Magnetic moments of NaLi2Cr6O12 (P-3)

The starting structure is that of NaLi2Ru6O12 (P-3), with Ru replaced by Cr.

VASP relaxed the atoms and the lattice in PBE+U, with PBE PAW potentials (Li_sv, O, Na_pv, Cr_pv), a 520 eV cutoff, Gaussian smearing of 0.05 eV, U = 3.7 eV on Cr d and 3×3×8 k-points along the computed cell's own vectors. r2SCAN was run once at that geometry, with no U, from the same starting spins. Its potential for Cr has the 3p shell in the core. The spins are collinear and spin–orbit coupling is left out, so no moment has an orbital part. An atom's moment is the part within a sphere round it, so the atoms' moments needn't add up to the cell's. In a test, such moments on V to Ni lay typically 0.2 to 0.4 μB from measured ordered moments. In a test, a search of spin orders like the one below ended with antiparallel spins for three in four known antiferromagnets, and with parallel ones for seven in eight ferromagnets.

Computing times, on virtual CPUs of a shared Intel Xeon server
Method | k-points | Work | Runs | Total CPU time
PBE+U (VASP) | 3×3×8 | 1 cell of 21 atoms, relaxed | 14 | 5 h
r2SCAN (VASP) | 3×3×8 | 1 cell of 21 atoms, fixed geometry | 1 | 42 min
A total includes any relaxation, mostly from another method's geometry, and further runs for band edges, spin states, other properties or references, whose cells and meshes can differ.

In a metal, r2SCAN tends to overstate moments. The PBE+U formation energy is against the pure elements, each relaxed by the same method but with no U on Cr. It includes the fitted corrections of Wang et al. (2021) that the Materials Project uses: −0.687 eV for each O and −1.999 eV for each Cr. In a test on known compounds, such values lay typically 0.05 eV per atom from measured enthalpies, and over 0.18 in one case of ten. It doesn't show whether the crystal is stable against other compounds.

Property | Method and value
Net spin moment of the 21-atom cell | PBE+U gives 15.00 μB, r2SCAN gives 15.00 μB
Formation energy | PBE+U gives −2.220 eV/atom
Volume | PBE+U gives 10.02 Å³ per atom

In PBE+U the state given has parallel spins, and no gap or one of under 0.1 eV. Its spins started with sizes of 4 μB on Cr. The crystal was first relaxed from a start with parallel spins, and two other patterns of signs were then tried at that geometry. The first state is the one given. The nearest other had antiparallel spins that don't cancel, with a net moment of 4.87 μB for this cell, and lay 68 meV per atom of Cr above it. An order that wasn't tried may lie lower. The relaxation kept the symmetry of the atoms and their starting spins. Any distortions of under 0.02 Å were then averaged out.

The crystal is trigonal (P-3). Its 21-atom cell in JSON:
{"lattice_angstrom": [[9.057, 0.0, 0.0], [-4.5285, 7.8436, 0.0], [0.0, 0.0, 2.9614]], "species": ["Li", "Li", "O", "O", "O", "O", "O", "O", "O", "O", "O", "O", "O", "O", "Na", "Cr", "Cr", "Cr", "Cr", "Cr", "Cr"], "fractional": [[0.6667, 0.3333, 0.6051], [0.3333, 0.6667, 0.3949], [0.5267, 0.4013, 0.253], [0.4013, 0.8746, 0.747], [0.4733, 0.5987, 0.747], [0.1254, 0.5267, 0.747], [0.8746, 0.4733, 0.253], [0.1082, 0.8015, 0.2498], [0.3067, 0.1082, 0.7502], [0.5987, 0.1254, 0.253], [0.1985, 0.3067, 0.2498], [0.8918, 0.1985, 0.7502], [0.8015, 0.6933, 0.7502], [0.6933, 0.8918, 0.2498], [0.0, 0.0, 0.0], [0.3579, 0.3471, 0.7557], [0.6529, 0.0109, 0.7557], [0.3471, 0.9891, 0.2443], [0.9891, 0.6421, 0.7557], [0.0109, 0.3579, 0.2443], [0.6421, 0.6529, 0.2443]]}

Spin moments in μB, in the same order of atoms:
PBE+U: 0.00 0.00 −0.10 −0.10 −0.10 −0.10 −0.10 −0.14 −0.14 −0.10 −0.14 −0.14 −0.14 −0.14 0.00 2.71 2.71 2.71 2.71 2.71 2.71
r2SCAN: 0.00 0.00 −0.05 −0.05 −0.05 −0.05 −0.05 −0.09 −0.09 −0.05 −0.09 −0.09 −0.09 −0.09 0.00 2.59 2.59 2.59 2.59 2.59 2.59